Relaxed structures: Cd4ZnTe5

One point defect at a time was put into Cd4ZnTe5: Zn-on-Cd antisite; Te vacancy (next to 4 Cd); Zn interstitial. The perfect cell has 30 atoms. Its lattice was held, and the atoms relaxed.

Cd4ZnTe5 (I-4), relaxed in PBEsol:
{"group": "I-4", "cell": {"a": 10.117, "c": 6.407}, "sites": [["Cd", "8g", 0.1009, 0.7961, 0.7498], ["Te", "2b", 0, 0, 0.5], ["Te", "8g", 0.0943, 0.3082, 0.0145], ["Zn", "2c", 0, 0.5, 0.25]]}

A neutral Zn-on-Cd antisite in Cd4ZnTe5 (I-4), 30-atom cell, relaxed in PBEsol:
30
Lattice="-10.1167 0 0 0 -10.1167 0 5.0583 5.0583 9.6102" pbc="T T T"
Te -0.952 -7 0.098
Te -5.105 -5.173 0.078
Te -9.142 -3.094 0.099
Cd -2.113 -9.088 1.603
Zn -6.083 -7.119 1.595
Zn 0.053 -5.069 1.6
Cd -4.04 -3.053 1.603
Cd -8.053 -0.966 1.603
Te -8.066 -6.068 3.037
Te -1.908 -4.128 3.111
Te -4.22 -8.122 3.215
Te -0.029 0.024 3.202
Te -6.015 -1.944 3.285
Cd -3.013 -6.105 4.787
Cd -7.096 -4.07 4.784
Cd -1.021 -2.061 4.801
Zn -5.086 0.027 4.778
Cd 1.031 2.088 4.792
Te -3.126 -0.925 6.291
Te 3.097 0.946 6.331
Te -5.035 -5.049 6.426
Te 0.966 -3.14 6.478
Te -0.958 3.122 6.508
Zn -0.016 -5.038 8.032
Cd -4.01 -2.968 8.018
Cd 2.037 -1.042 8.029
Cd -2.037 1.003 8.032
Cd 4.04 2.996 8.011
Te 1.922 4.075 9.525
Te -1.894 -3.991 9.592

A neutral Zn-on-Cd antisite in Cd4ZnTe5 (I-4), 30-atom cell, relaxed in r2SCAN:
30
Lattice="-10.2185 0 0 0 -10.2185 0 5.1093 5.1093 9.7088" pbc="T T T"
Te -0.959 -7.068 0.099
Te -5.157 -5.228 0.081
Te -9.235 -3.127 0.103
Cd -2.137 -9.178 1.62
Zn -6.145 -7.191 1.609
Zn 0.055 -5.121 1.615
Cd -4.08 -3.084 1.621
Cd -8.133 -0.975 1.621
Te -8.147 -6.13 3.064
Te -1.923 -4.173 3.141
Te -4.269 -8.205 3.248
Te -0.03 0.025 3.235
Te -6.074 -1.961 3.321
Cd -3.043 -6.168 4.837
Cd -7.168 -4.112 4.834
Cd -1.033 -2.083 4.849
Zn -5.139 0.028 4.826
Cd 1.042 2.11 4.841
Te -3.16 -0.93 6.351
Te 3.129 0.954 6.395
Te -5.085 -5.1 6.494
Te 0.973 -3.174 6.547
Te -0.966 3.156 6.578
Zn -0.014 -5.088 8.115
Cd -4.047 -2.995 8.1
Cd 2.058 -1.054 8.112
Cd -2.058 1.013 8.116
Cd 4.08 3.025 8.094
Te 1.939 4.117 9.622
Te -1.909 -4.03 9.69

A neutral Te vacancy (next to 4 Cd) in Cd4ZnTe5 (I-4), 30-atom cell, relaxed in PBEsol:
29
Lattice="-10.1167 0 0 0 -10.1167 0 5.0583 5.0583 9.6102" pbc="T T T"
Te -5.078 -5.042 0.042
Te -9.285 -3.169 0.058
Te -3.041 -0.786 0.057
Te -0.989 -7.122 0.283
Cd -7.661 -1.282 1.256
Cd -3.98 -2.967 1.602
Cd -6.072 -7.103 1.688
Zn -0.013 -5.099 1.703
Cd -1.695 0.854 2.19
Te -8.307 -6.281 3.222
Te -1.828 -3.844 3.206
Te -4.043 -8.124 3.393
Te -6.027 -1.985 3.359
Cd -0.92 -1.295 4.449
Cd 0.501 1.465 4.509
Cd -7.273 -4.141 4.815
Cd -2.94 -5.911 4.864
Zn -5.151 0.091 4.895
Te 0.806 -2.96 6.349
Te -3.147 -0.927 6.295
Te 2.869 0.914 6.265
Te -5.126 -5.04 6.417
Te -0.898 3.109 6.485
Cd 3.851 2.992 7.949
Zn 0.093 -4.973 7.957
Cd -4.11 -2.966 8.034
Cd -2.094 1.049 8.002
Cd 2.066 -1.132 8.087
Te -1.907 -4.054 9.477

A neutral Te vacancy (next to 4 Cd) in Cd4ZnTe5 (I-4), 30-atom cell, relaxed in r2SCAN:
29
Lattice="-10.2185 0 0 0 -10.2185 0 5.1093 5.1093 9.7088" pbc="T T T"
Te -5.131 -5.094 0.045
Te -3.085 -0.812 0.042
Te -9.371 -3.196 0.069
Te -0.991 -7.18 0.279
Cd -7.73 -1.295 1.269
Cd -4.019 -3.004 1.626
Cd -6.137 -7.173 1.705
Zn -0.014 -5.147 1.725
Cd -1.755 0.884 2.166
Te -8.391 -6.333 3.249
Te -1.846 -3.889 3.237
Te -4.094 -8.207 3.432
Te -6.092 -2.001 3.392
Cd -0.92 -1.298 4.493
Cd 0.518 1.484 4.57
Cd -2.967 -5.971 4.915
Cd -7.346 -4.183 4.869
Zn -5.194 0.085 4.947
Te 2.919 0.918 6.333
Te 0.824 -3.002 6.431
Te -3.179 -0.938 6.36
Te -5.175 -5.092 6.483
Te -0.915 3.141 6.56
Zn 0.084 -5.024 8.038
Cd 3.898 3.02 8.03
Cd -4.149 -2.997 8.112
Cd -2.118 1.054 8.085
Cd 2.086 -1.141 8.169
Te -1.929 -4.099 9.579

A neutral Zn interstitial in Cd4ZnTe5 (I-4), 30-atom cell, relaxed in PBEsol:
{"group": "I-4", "cell": {"a": 10.117, "c": 19.22}, "sites": [["Cd", "8g", 0.0985, 0.2043, 0.0839], ["Cd", "8g", 0.0988, 0.2022, 0.4159], ["Cd", "8g", 0.1008, 0.2062, 0.7472], ["Te", "2b", 0, 0, 0.5], ["Te", "4e", 0, 0, 0.172], ["Te", "8g", 0.0952, 0.6902, 0.3287], ["Te", "8g", 0.097, 0.6906, 0.6616], ["Te", "8g", 0.0984, 0.6867, 0.9947], ["Zn", "2a", 0, 0, 0], ["Zn", "2c", 0, 0.5, 0.25], ["Zn", "4f", 0, 0.5, 0.584]]}

A neutral Zn interstitial in Cd4ZnTe5 (I-4), 30-atom cell, relaxed in r2SCAN:
{"group": "I-4", "cell": {"a": 10.219, "c": 19.418}, "sites": [["Cd", "8g", 0.0983, 0.2039, 0.0839], ["Cd", "8g", 0.0986, 0.2021, 0.4158], ["Cd", "8g", 0.1012, 0.2066, 0.747], ["Te", "2b", 0, 0, 0.5], ["Te", "4e", 0, 0, 0.1726], ["Te", "8g", 0.0953, 0.6897, 0.3287], ["Te", "8g", 0.0969, 0.6903, 0.6615], ["Te", "8g", 0.0986, 0.6859, 0.9946], ["Zn", "2a", 0, 0, 0], ["Zn", "2c", 0, 0.5, 0.25], ["Zn", "4f", 0, 0.5, 0.5839]]}
